Relaxed structures: Sc3WHf3N8

In Sc3WHf3N8, a fraction x of the Sc atoms was replaced by Y. Every composition used one cell of 15 atoms with 3 of these sites, and the atoms and the lattice relaxed.

Sc3WHf3N8 (R-3m), relaxed in r2SCAN (VASP):
{"group": "R-3m", "cell": {"a": 6.301, "c": 15.533}, "sites": [["Hf", "9e", 0, 0.5, 0], ["N", "6c", 0, 0, 0.2519], ["N", "18h", 0.0168, 0.5084, 0.743], ["Sc", "9d", 0, 0.5, 0.5], ["W", "3a", 0, 0, 0]]}

YSc2WHf3N8 (C2/m), relaxed in PBEsol (VASP):
{"group": "C2/m", "cell": {"a": 10.986, "b": 6.281, "c": 6.41, "beta": 124.98}, "sites": [["Hf", "2b", 0, 0.5, 0], ["Hf", "4e", 0.25, 0.25, 0], ["N", "4i", 0.2341, 0, 0.2289], ["N", "4i", 0.2431, 0.5, 0.2394], ["N", "8j", 0.0032, 0.2399, 0.7782], ["Sc", "4f", 0.25, 0.25, 0.5], ["W", "2a", 0, 0, 0], ["Y", "2c", 0, 0, 0.5]]}

Y2ScWHf3N8 (C2/m), relaxed in PBEsol (VASP):
{"group": "C2/m", "cell": {"a": 10.957, "b": 6.384, "c": 6.476, "beta": 124.23}, "sites": [["Hf", "2b", 0, 0.5, 0], ["Hf", "4e", 0.25, 0.25, 0], ["N", "4i", 0.2302, 0, 0.214], ["N", "4i", 0.2474, 0.5, 0.2329], ["N", "8j", 0.0076, 0.2353, 0.7798], ["Sc", "2c", 0, 0, 0.5], ["W", "2a", 0, 0, 0], ["Y", "4f", 0.25, 0.25, 0.5]]}

Y3WHf3N8 (R-3m), relaxed in PBEsol (VASP):
{"group": "R-3m", "cell": {"a": 6.394, "c": 16.334}, "sites": [["Hf", "9e", 0, 0.5, 0], ["N", "6c", 0, 0, 0.2578], ["N", "18h", 0.0161, 0.5081, 0.7376], ["W", "3a", 0, 0, 0], ["Y", "9d", 0, 0.5, 0.5]]}
